Crystal record: ZrTiMn4 (F-43m)

The starting structure is a calculated one from the Alexandria database (agm001186297).

PBEsol: plane-wave DFT (our DFT code), gave the structure
PET-OMat-S: machine-learned potential, relaxed for itself
LDA (VWN): all-electron DFT (FLEUR), at the PBEsol geometry

Computing times, on virtual CPUs of a shared AMD EPYC server
Method | k-points | One run
PBEsol (our DFT code) | 9×9×9 | 50 s on 1 CPU
LDA (VWN) (FLEUR) | 9×9×9 | not given
r2SCAN (our DFT code) | 9×9×9 | 53 s on 1 CPU
mBEEF (VASP) | 9×9×9 | not given
PET-OMat-S | n/a | under 1 s on 1 CPU
PBEsol+DMFT (w2dynamics) | 8×8×8 | not given
One run is the wall time to compute the 6-atom cell from scratch, at fixed geometry with those k-points, plus any analysis of its bands, orbitals and charges, which differs between methods. DMFT's k-points and times are for primitive cells, which can have fewer atoms, and one run covers its bands and all the iterations of its loop.

The formation energy's elemental references include antiferromagnetic fcc Mn. The density of states is a broadened average over interpolated bands, and can be 20% or more from the value at the Fermi level itself. The spins were started parallel, and another order may lie lower.

{"space_group": "F-43m (No. 216)", "abc_angstrom": [6.793, 6.793, 6.793], "angles": [90, 90, 90], "sites": [["Ti", "4c", 0.25, 0.25, 0.25], ["Mn", "16e", 0.1245, 0.1245, 0.6245], ["Zr", "4a", 0, 0, 0]]}

Property | PBEsol | PET-OMat-S | LDA (VWN)
Formation energy (eV/atom) | −0.257 | −0.256 | n/a
Spin moment per atom (μB) | 0.40 | n/a | 0.33
Volume per atom (Å³) | 13.06 | 13.52 | n/a
Bulk modulus (GPa) | 211 | 165 | n/a
Density of states within 0.4 eV of E_F (states/eV per atom) | 1.25 | n/a | 1.35
Shear modulus (GPa) | 55 | 40 | n/a
Debye temperature from elasticity (K) | 384 | 328 | n/a

It has no band gap in PBEsol, and the states at the Fermi level are mainly Mn d. The hybrid HSE06 in our DFT code has no result, as its electronic state failed the program's own checks. Dynamical mean-field theory (PBEsol+DMFT in w2dynamics; U = 6 eV and J = 0.76 eV on Mn d; U = 3.7 eV and J = 0.57 eV on Ti d) describes the paramagnet at 600 K. Such results depend on U and J. The paramagnet is a Fermi liquid. It has a mass enhancement of 1.7 and unscreened d moments of up to 0.7 μB.

At 0 K, PBEsol finds no imaginary vibration at the zone centre.